Relaxed structures: CuBS2

In CuBS2, one Cu atom in 8 was replaced by Ge, Se or Bi. All runs used one cell of 32 atoms, in which the atoms and the lattice relaxed.

CuBS2 (I-42d), relaxed in SOGGA11 (VASP):
{"group": "I-42d", "cell": {"a": 5.036, "c": 8.844}, "sites": [["B", "4b", 0, 0, 0.5], ["Cu", "4a", 0, 0, 0], ["S", "8d", 0.1892, 0.25, 0.625]]}

Ge substituting for Cu in CuBS2 (I-42d), 1 in 8, spin-polarized, relaxed in r2SCAN (our DFT code):
{"group": "I-4", "cell": {"a": 7.222, "c": 17.762}, "sites": [["B", "4e", 0, 0, 0.2505], ["B", "4f", 0, 0.5, 0.0016], ["B", "8g", 0.2449, 0.2534, 0.8763], ["Cu", "2a", 0, 0, 0], ["Cu", "2b", 0, 0, 0.5], ["Cu", "2d", 0, 0.5, 0.75], ["Cu", "8g", 0.2477, 0.7505, 0.8754], ["Ge", "2c", 0, 0.5, 0.25], ["S", "8g", 0.0266, 0.7194, 0.5608], ["S", "8g", 0.0275, 0.2231, 0.812], ["S", "8g", 0.0283, 0.7227, 0.0634], ["S", "8g", 0.0305, 0.2024, 0.3184]]}

Ge substituting for Cu in CuBS2 (I-42d), 1 in 8, spin-polarized, relaxed in PBEsol (our DFT code):
{"group": "I-4", "cell": {"a": 7.14, "c": 17.737}, "sites": [["B", "4e", 0, 0, 0.2498], ["B", "4f", 0, 0.5, 0.0018], ["B", "8g", 0.2442, 0.2536, 0.8765], ["Cu", "2a", 0, 0, 0], ["Cu", "2b", 0, 0, 0.5], ["Cu", "2d", 0, 0.5, 0.75], ["Cu", "8g", 0.2476, 0.7507, 0.8754], ["Ge", "2c", 0, 0.5, 0.25], ["S", "8g", 0.0252, 0.7204, 0.5608], ["S", "8g", 0.0261, 0.2244, 0.8119], ["S", "8g", 0.0271, 0.724, 0.0634], ["S", "8g", 0.0295, 0.2021, 0.3192]]}

Ge substituting for Cu in CuBS2 (I-42d), 1 in 8, spin-polarized, relaxed in SOGGA11 (VASP):
{"group": "I-4", "cell": {"a": 7.296, "c": 17.166}, "sites": [["B", "4e", 0, 0, 0.2493], ["B", "4f", 0, 0.5, 0.0015], ["B", "8g", 0.2449, 0.2524, 0.8761], ["Cu", "2a", 0, 0, 0], ["Cu", "2b", 0, 0, 0.5], ["Cu", "2d", 0, 0.5, 0.75], ["Cu", "8g", 0.2493, 0.75, 0.8751], ["Ge", "2c", 0, 0.5, 0.25], ["S", "8g", 0.0302, 0.7165, 0.5611], ["S", "8g", 0.0305, 0.2197, 0.8121], ["S", "8g", 0.0315, 0.719, 0.0633], ["S", "8g", 0.034, 0.2014, 0.3176]]}

Ge substituting for Cu in CuBS2 (I-42d), 1 in 8, spin-polarized, relaxed in r2SCAN+rVV10 (our DFT code):
{"group": "I-4", "cell": {"a": 7.202, "c": 17.696}, "sites": [["B", "4e", 0, 0, 0.2503], ["B", "4f", 0, 0.5, 0.0017], ["B", "8g", 0.2448, 0.2534, 0.8763], ["Cu", "2a", 0, 0, 0], ["Cu", "2b", 0, 0, 0.5], ["Cu", "2d", 0, 0.5, 0.75], ["Cu", "8g", 0.2478, 0.7505, 0.8754], ["Ge", "2c", 0, 0.5, 0.25], ["S", "8g", 0.0263, 0.7197, 0.5608], ["S", "8g", 0.0271, 0.2234, 0.812], ["S", "8g", 0.0279, 0.723, 0.0634], ["S", "8g", 0.0303, 0.2026, 0.3184]]}

Ge substituting for Cu in CuBS2 (I-42d), 1 in 8, spin-polarized, relaxed in HSE06 (our DFT code):
{"group": "I-4", "cell": {"a": 7.303, "c": 17.468}, "sites": [["B", "4e", 0, 0, 0.2498], ["B", "4f", 0, 0.5, 0.0012], ["B", "8g", 0.2461, 0.2526, 0.8758], ["Cu", "2a", 0, 0, 0], ["Cu", "2b", 0, 0, 0.5], ["Cu", "2d", 0, 0.5, 0.75], ["Cu", "8g", 0.2485, 0.7513, 0.8755], ["Ge", "2c", 0, 0.5, 0.25], ["S", "8g", 0.0295, 0.7172, 0.5615], ["S", "8g", 0.0304, 0.2201, 0.8121], ["S", "8g", 0.0313, 0.7194, 0.0632], ["S", "8g", 0.0327, 0.2024, 0.3167]]}

Se substituting for Cu in CuBS2 (I-42d), 1 in 8, spin-polarized, relaxed in r2SCAN (our DFT code):
32
Lattice="-5.1036 -5.071 0.0373 -5.1336 5.1013 0.0625 0.1024 -5.1084 -8.9299" pbc="T T T"
Cu 0.048 -5.11 -8.894
B -2.477 -2.605 -8.865
Cu -5.234 -5.103 -8.827
S -3.101 -6.147 -8.135
S -3.499 -1.316 -7.759
S -6.652 -3.813 -7.653
S -1.425 -3.795 -7.716
Se -4.959 -6.715 -6.897
B -2.352 -5.1 -6.682
Cu -5.018 -2.563 -6.608
B -7.726 -5.085 -6.543
S -3.805 -4.198 -5.566
S -8.991 -4.137 -5.49
S -6.349 -1.062 -5.483
S -6.566 -6.024 -5.304
Cu -2.628 -2.665 -4.367
Cu -7.702 -2.59 -4.404
B -5.082 -0.058 -4.388
B -5.1 -5.101 -4.344
S -6.081 -3.81 -3.265
S -9.206 -1.288 -3.254
S -6.077 1.233 -3.285
S -4.104 -1.304 -3.238
Cu -7.677 0.041 -2.158
Cu -2.516 0.004 -2.174
B -5.068 2.509 -2.181
B -5.111 -2.548 -2.142
S -1.195 -1.629 -1.154
S -6.446 -1.585 -1.083
S -3.831 -3.559 -1.046
S -3.856 1.498 -1.035
B -7.601 2.494 0.048

Se substituting for Cu in CuBS2 (I-42d), 1 in 8, spin-polarized, relaxed in PBEsol (our DFT code) (doubtful):
32
Lattice="-5.0359 -4.9961 0.0555 -5.0769 5.037 0.0613 0.1218 -5.0217 -8.9119" pbc="T T T"
Cu 0.048 -5.007 -8.866
Cu -5.143 -4.985 -8.812
B -2.428 -2.537 -8.836
S -3.006 -6.008 -8.135
S -1.365 -3.687 -7.664
S -3.463 -1.273 -7.749
S -6.551 -3.735 -7.62
Se -4.853 -6.58 -6.92
B -2.305 -5.013 -6.635
Cu -4.933 -2.514 -6.59
B -7.618 -4.995 -6.513
S -3.754 -4.139 -5.558
S -8.895 -4.043 -5.476
S -6.259 -1.054 -5.457
S -6.491 -5.956 -5.278
Cu -7.602 -2.546 -4.385
B -5.009 -0.051 -4.366
B -5.044 -5.04 -4.335
Cu -2.596 -2.647 -4.337
S -6.015 -3.749 -3.254
S -6.007 1.221 -3.267
S -9.075 -1.26 -3.239
S -4.031 -1.28 -3.219
Cu -2.469 0.008 -2.164
B -4.995 2.482 -2.177
B -5.047 -2.504 -2.124
Cu -7.586 0.058 -2.145
S -1.169 -1.595 -1.146
S -6.37 -1.539 -1.066
S -3.787 -3.519 -1.032
S -3.804 1.464 -1.026
B -7.507 2.464 0.055

Se substituting for Cu in CuBS2 (I-42d), 1 in 8, spin-polarized, relaxed in SOGGA11 (VASP) (doubtful):
32
Lattice="-5.1227 -5.0866 0.0573 -5.172 5.1362 0.0947 0.1604 -5.1452 -8.6864" pbc="T T T"
Cu -5.234 -5.081 -8.595
Cu 0.014 -5.133 -8.618
B -2.413 -2.617 -8.576
S -3.023 -6.153 -7.96
S -3.43 -1.296 -7.571
S -6.663 -3.808 -7.36
S -1.381 -3.735 -7.373
Se -4.901 -6.715 -6.725
B -2.328 -5.135 -6.476
Cu -4.954 -2.54 -6.39
B -7.714 -5.109 -6.321
S -3.816 -4.314 -5.438
S -9.058 -4.166 -5.378
S -6.367 -1.06 -5.277
S -6.576 -6.067 -5.11
B -5.109 -5.159 -4.209
Cu -2.668 -2.743 -4.214
Cu -7.75 -2.633 -4.248
B -5.08 -0.061 -4.247
S -6.04 -3.818 -3.181
S -6.042 1.244 -3.175
S -9.253 -1.286 -3.098
S -4.111 -1.292 -3.116
B -5.114 -2.548 -2.058
Cu -2.479 0.032 -2.09
Cu -7.7 0.097 -2.055
B -5.065 2.517 -2.083
S -1.191 -1.693 -1.126
S -6.484 -1.625 -1.054
S -3.865 -3.554 -0.973
S -3.857 1.518 -0.953
B -7.656 2.508 0.1

Se substituting for Cu in CuBS2 (I-42d), 1 in 8, spin-polarized, relaxed in r2SCAN+rVV10 (our DFT code):
32
Lattice="-5.0866 -5.0555 0.042 -5.1164 5.0854 0.0639 0.1076 -5.0897 -8.8987" pbc="T T T"
Cu 0.047 -5.089 -8.861
Cu -5.209 -5.073 -8.803
B -2.462 -2.593 -8.83
S -3.082 -6.117 -8.113
S -1.408 -3.774 -7.676
S -3.486 -1.309 -7.732
S -6.623 -3.799 -7.619
Se -4.933 -6.691 -6.876
B -2.341 -5.082 -6.653
Cu -4.994 -2.552 -6.582
B -7.697 -5.068 -6.515
S -3.791 -4.185 -5.546
S -8.965 -4.12 -5.469
S -6.327 -1.064 -5.458
S -6.545 -6.011 -5.278
Cu -7.676 -2.584 -4.385
B -5.063 -0.059 -4.369
B -5.083 -5.088 -4.327
Cu -2.62 -2.659 -4.348
S -6.062 -3.797 -3.252
S -6.057 1.229 -3.271
S -9.168 -1.284 -3.237
S -4.084 -1.299 -3.222
Cu -2.501 0.005 -2.164
B -5.047 2.501 -2.173
B -5.093 -2.539 -2.129
Cu -7.649 0.044 -2.144
S -6.425 -1.577 -1.075
S -1.188 -1.622 -1.15
S -3.82 -3.551 -1.037
S -3.841 1.489 -1.029
B -7.575 2.486 0.052

Bi substituting for Cu in CuBS2 (I-42d), 1 in 8, spin-polarized, relaxed in r2SCAN (our DFT code):
{"group": "I-4", "cell": {"a": 7.29, "c": 17.802}, "sites": [["B", "4e", 0, 0, 0.2521], ["B", "4f", 0, 0.5, 0.0027], ["B", "8g", 0.2425, 0.2551, 0.8778], ["Bi", "2c", 0, 0.5, 0.25], ["Cu", "2a", 0, 0, 0], ["Cu", "2b", 0, 0, 0.5], ["Cu", "2d", 0, 0.5, 0.75], ["Cu", "8g", 0.2396, 0.7524, 0.8766], ["S", "8g", 0.0264, 0.7163, 0.5592], ["S", "8g", 0.0292, 0.723, 0.0635], ["S", "8g", 0.0297, 0.1894, 0.3251], ["S", "8g", 0.0304, 0.223, 0.8109]]}

Bi substituting for Cu in CuBS2 (I-42d), 1 in 8, spin-polarized, relaxed in PBEsol (our DFT code):
{"group": "I-4", "cell": {"a": 7.191, "c": 17.822}, "sites": [["B", "4e", 0, 0, 0.2513], ["B", "4f", 0, 0.5, 0.0028], ["B", "8g", 0.243, 0.255, 0.878], ["Bi", "2c", 0, 0.5, 0.25], ["Cu", "2a", 0, 0, 0], ["Cu", "2b", 0, 0, 0.5], ["Cu", "2d", 0, 0.5, 0.75], ["Cu", "8g", 0.2384, 0.7524, 0.8765], ["S", "8g", 0.0248, 0.7176, 0.5591], ["S", "8g", 0.0269, 0.1884, 0.3265], ["S", "8g", 0.0278, 0.7245, 0.0635], ["S", "8g", 0.03, 0.2241, 0.8108]]}

Bi substituting for Cu in CuBS2 (I-42d), 1 in 8, spin-polarized, relaxed in SOGGA11 (VASP):
{"group": "I-4", "cell": {"a": 7.34, "c": 17.28}, "sites": [["B", "4e", 0, 0, 0.2511], ["B", "4f", 0, 0.5, 0.0027], ["B", "8g", 0.2428, 0.253, 0.8778], ["Bi", "2c", 0, 0.5, 0.25], ["Cu", "2a", 0, 0, 0], ["Cu", "2b", 0, 0, 0.5], ["Cu", "2d", 0, 0.5, 0.75], ["Cu", "8g", 0.2389, 0.7502, 0.8764], ["S", "8g", 0.0305, 0.7138, 0.5592], ["S", "8g", 0.0311, 0.1883, 0.3258], ["S", "8g", 0.0314, 0.7199, 0.0635], ["S", "8g", 0.0344, 0.2193, 0.8104]]}

Bi substituting for Cu in CuBS2 (I-42d), 1 in 8, spin-polarized, relaxed in r2SCAN+rVV10 (our DFT code):
{"group": "I-4", "cell": {"a": 7.267, "c": 17.734}, "sites": [["B", "4e", 0, 0, 0.2519], ["B", "4f", 0, 0.5, 0.0028], ["B", "8g", 0.2425, 0.2551, 0.8778], ["Bi", "2c", 0, 0.5, 0.25], ["Cu", "2a", 0, 0, 0], ["Cu", "2b", 0, 0, 0.5], ["Cu", "2d", 0, 0.5, 0.75], ["Cu", "8g", 0.2395, 0.7522, 0.8766], ["S", "8g", 0.0261, 0.7166, 0.5591], ["S", "8g", 0.0288, 0.7234, 0.0636], ["S", "8g", 0.0292, 0.1894, 0.3253], ["S", "8g", 0.0301, 0.2232, 0.8109]]}
